Relaxed structures: HfTa2TiO8

In HfTa2TiO8 at 7.5 GPa, every Hf atom was replaced by Zr or Sn. Each began in the structure of HfTa2TiO8, and the atoms and the lattice relaxed at 7.5 GPa within its symmetry.

HfTa2TiO8 (P2/m), at 7.5 GPa, spin-polarized, relaxed in PBEsol (VASP) (doubtful):
{"group": "P2/m", "cell": {"a": 4.703, "b": 3.027, "c": 9.504, "beta": 90.83}, "sites": [["Hf", "1d", 0.5, 0, 0], ["O", "2m", 0.1991, 0, 0.1551], ["O", "2m", 0.2111, 0, 0.6503], ["O", "2n", 0.2916, 0.5, 0.8994], ["O", "2n", 0.2952, 0.5, 0.4042], ["Ta", "2n", 0.003, 0.5, 0.2599], ["Ti", "1g", 0.5, 0, 0.5]]}

ZrTa2TiO8 (P2/m), at 7.5 GPa, spin-polarized, relaxed in r2SCAN (VASP):
{"group": "P2/m", "cell": {"a": 4.752, "b": 3.088, "c": 9.425, "beta": 90.74}, "sites": [["O", "2m", 0.1877, 0, 0.1548], ["O", "2m", 0.1991, 0, 0.6483], ["O", "2n", 0.2969, 0.5, 0.8959], ["O", "2n", 0.3007, 0.5, 0.401], ["Ta", "2n", 0.0035, 0.5, 0.2618], ["Ti", "1g", 0.5, 0, 0.5], ["Zr", "1d", 0.5, 0, 0]]}

ZrTa2TiO8 (P2/m), at 7.5 GPa, spin-polarized, relaxed in PBEsol (VASP) (doubtful):
{"group": "P2/m", "cell": {"a": 4.713, "b": 3.04, "c": 9.519, "beta": 90.81}, "sites": [["O", "2m", 0.1976, 0, 0.1579], ["O", "2m", 0.2079, 0, 0.6487], ["O", "2n", 0.2887, 0.5, 0.8975], ["O", "2n", 0.2974, 0.5, 0.4046], ["Ta", "2n", 0.0028, 0.5, 0.2611], ["Ti", "1g", 0.5, 0, 0.5], ["Zr", "1d", 0.5, 0, 0]]}

SnTa2TiO8 (P2/m), at 7.5 GPa, spin-polarized, relaxed in r2SCAN (VASP):
{"group": "P2/m", "cell": {"a": 4.743, "b": 3.041, "c": 9.435, "beta": 90.71}, "sites": [["O", "2m", 0.1912, 0, 0.1508], ["O", "2m", 0.2075, 0, 0.6483], ["O", "2n", 0.2956, 0.5, 0.4014], ["O", "2n", 0.2995, 0.5, 0.8963], ["Sn", "1d", 0.5, 0, 0], ["Ta", "2n", 0.0035, 0.5, 0.2589], ["Ti", "1g", 0.5, 0, 0.5]]}

SnTa2TiO8 (P2/m), at 7.5 GPa, spin-polarized, relaxed in PBEsol (VASP):
{"group": "P2/m", "cell": {"a": 4.735, "b": 3.01, "c": 9.48, "beta": 90.85}, "sites": [["O", "2m", 0.1948, 0, 0.1529], ["O", "2m", 0.2093, 0, 0.6464], ["O", "2n", 0.2947, 0.5, 0.8955], ["O", "2n", 0.2991, 0.5, 0.4026], ["Sn", "1d", 0.5, 0, 0], ["Ta", "2n", 0.0036, 0.5, 0.2592], ["Ti", "1g", 0.5, 0, 0.5]]}
